Relaxed structures: Cu

Hydrostatic pressure was applied to Cu. The atoms and the lattice relaxed at each pressure.

Cu (Fm-3m), at 4.5 GPa, relaxed in PBEsol (VASP):
{"group": "Fm-3m", "cell": {"a": 3.538}, "sites": [["Cu", "4a", 0, 0, 0]]}

Cu (Fm-3m), at 4.5 GPa, relaxed in PBE (GPAW):
{"group": "Fm-3m", "cell": {"a": 3.606}, "sites": [["Cu", "4a", 0, 0, 0]]}
